Relaxed structures: ZnTe

In ZnTe, one Te atom in 12 was replaced by S, Ge or Sn. All runs used one cell of 24 atoms, in which the atoms and the lattice relaxed.

S substituting for Te in ZnTe (P6422), 1 in 12, relaxed in PBEsol (our DFT code):
{"group": "C222", "cell": {"a": 8.477, "b": 14.551, "c": 9.496}, "sites": [["S", "2a", 0, 0, 0], ["Te", "2b", 0, 0.5, 0], ["Te", "4k", 0.25, 0.25, 0.0011], ["Te", "8l", 0.1234, 0.124, 0.3287], ["Te", "8l", 0.1333, 0.3776, 0.6683], ["Zn", "2c", 0, 0.5, 0.5], ["Zn", "2d", 0, 0, 0.5], ["Zn", "4k", 0.25, 0.25, 0.499], ["Zn", "8l", 0.1187, 0.1142, 0.8489], ["Zn", "8l", 0.1198, 0.3732, 0.1704]]}

S substituting for Te in ZnTe (P6422), 1 in 12, relaxed in r2SCAN (our DFT code):
{"group": "C222", "cell": {"a": 8.549, "b": 14.674, "c": 9.639}, "sites": [["S", "2a", 0, 0, 0], ["Te", "2b", 0, 0.5, 0], ["Te", "4k", 0.25, 0.25, 0.0012], ["Te", "8l", 0.1236, 0.1238, 0.329], ["Te", "8l", 0.1321, 0.3772, 0.6682], ["Zn", "2c", 0, 0.5, 0.5], ["Zn", "2d", 0, 0, 0.5], ["Zn", "4k", 0.25, 0.25, 0.4995], ["Zn", "8l", 0.1183, 0.1147, 0.848], ["Zn", "8l", 0.1205, 0.3735, 0.17]]}

S substituting for Te in ZnTe (P6422), 1 in 12, relaxed in WC (SIESTA):
{"group": "C222", "cell": {"a": 8.501, "b": 14.581, "c": 9.697}, "sites": [["S", "2a", 0, 0, 0], ["Te", "2b", 0, 0.5, 0], ["Te", "4k", 0.25, 0.25, 0.0003], ["Te", "8l", 0.1223, 0.124, 0.3276], ["Te", "8l", 0.1339, 0.3775, 0.6674], ["Zn", "2c", 0, 0.5, 0.5], ["Zn", "2d", 0, 0, 0.5], ["Zn", "4k", 0.25, 0.25, 0.4969], ["Zn", "8l", 0.1189, 0.3722, 0.1708], ["Zn", "8l", 0.121, 0.1124, 0.8494]]}

Ge substituting for Te in ZnTe (P6422), 1 in 12, relaxed in PBEsol (our DFT code):
{"group": "C222", "cell": {"a": 8.543, "b": 14.752, "c": 9.39}, "sites": [["Ge", "2a", 0, 0, 0], ["Te", "2b", 0, 0.5, 0], ["Te", "4k", 0.25, 0.25, 0.0041], ["Te", "8l", 0.1205, 0.1217, 0.3255], ["Te", "8l", 0.1301, 0.3751, 0.6643], ["Zn", "2c", 0, 0.5, 0.5], ["Zn", "2d", 0, 0, 0.5], ["Zn", "4k", 0.25, 0.25, 0.4912], ["Zn", "8l", 0.1216, 0.3742, 0.1709], ["Zn", "8l", 0.1327, 0.1137, 0.8517]]}

Ge substituting for Te in ZnTe (P6422), 1 in 12, relaxed in r2SCAN (our DFT code):
{"group": "C222", "cell": {"a": 8.619, "b": 14.88, "c": 9.531}, "sites": [["Ge", "2a", 0, 0, 0], ["Te", "2b", 0, 0.5, 0], ["Te", "4k", 0.25, 0.25, 0.0046], ["Te", "8l", 0.1213, 0.1219, 0.3267], ["Te", "8l", 0.1298, 0.3754, 0.6652], ["Zn", "2c", 0, 0.5, 0.5], ["Zn", "2d", 0, 0, 0.5], ["Zn", "4k", 0.25, 0.25, 0.4938], ["Zn", "8l", 0.1221, 0.3743, 0.1707], ["Zn", "8l", 0.1309, 0.1145, 0.8522]]}

Ge substituting for Te in ZnTe (P6422), 1 in 12, relaxed in WC (SIESTA):
{"group": "C222", "cell": {"a": 8.556, "b": 14.782, "c": 9.604}, "sites": [["Ge", "2a", 0, 0, 0], ["Te", "2b", 0, 0.5, 0], ["Te", "4k", 0.25, 0.25, 0.0026], ["Te", "8l", 0.1195, 0.1225, 0.3253], ["Te", "8l", 0.1303, 0.3751, 0.664], ["Zn", "2c", 0, 0.5, 0.5], ["Zn", "2d", 0, 0, 0.5], ["Zn", "4k", 0.25, 0.25, 0.4904], ["Zn", "8l", 0.1212, 0.3734, 0.1708], ["Zn", "8l", 0.1341, 0.1114, 0.8509]]}

Sn substituting for Te in ZnTe (P6422), 1 in 12, spin-polarized, relaxed in PBEsol (our DFT code):
{"group": "C222", "cell": {"a": 8.563, "b": 14.83, "c": 9.489}, "sites": [["Sn", "2a", 0, 0, 0], ["Te", "2b", 0, 0.5, 0], ["Te", "4k", 0.25, 0.25, 0.0043], ["Te", "8l", 0.1209, 0.1221, 0.3277], ["Te", "8l", 0.1248, 0.3733, 0.6627], ["Zn", "2c", 0, 0.5, 0.5], ["Zn", "2d", 0, 0, 0.5], ["Zn", "4k", 0.25, 0.25, 0.4907], ["Zn", "8l", 0.1244, 0.3754, 0.1689], ["Zn", "8l", 0.1359, 0.121, 0.8401]]}

Sn substituting for Te in ZnTe (P6422), 1 in 12, spin-polarized, relaxed in r2SCAN (our DFT code):
{"group": "C222", "cell": {"a": 8.638, "b": 14.967, "c": 9.627}, "sites": [["Sn", "2d", 0, 0, 0.5], ["Te", "2c", 0, 0.5, 0.5], ["Te", "4k", 0.25, 0.25, 0.5047], ["Te", "8l", 0.1219, 0.1222, 0.8287], ["Te", "8l", 0.1253, 0.3738, 0.1636], ["Zn", "2a", 0, 0, 0], ["Zn", "2b", 0, 0.5, 0], ["Zn", "4k", 0.25, 0.25, 0.9928], ["Zn", "8l", 0.1242, 0.3753, 0.6689], ["Zn", "8l", 0.1343, 0.1217, 0.3408]]}

Sn substituting for Te in ZnTe (P6422), 1 in 12, spin-polarized, relaxed in WC (SIESTA):
{"group": "C222", "cell": {"a": 8.538, "b": 14.774, "c": 9.803}, "sites": [["Sn", "2a", 0, 0, 0], ["Te", "2b", 0, 0.5, 0], ["Te", "4k", 0.25, 0.25, 0.0013], ["Te", "8l", 0.1221, 0.1237, 0.3303], ["Te", "8l", 0.1237, 0.3736, 0.6637], ["Zn", "2c", 0, 0.5, 0.5], ["Zn", "2d", 0, 0, 0.5], ["Zn", "4k", 0.25, 0.25, 0.4943], ["Zn", "8l", 0.125, 0.3746, 0.1681], ["Zn", "8l", 0.1335, 0.1194, 0.836]]}
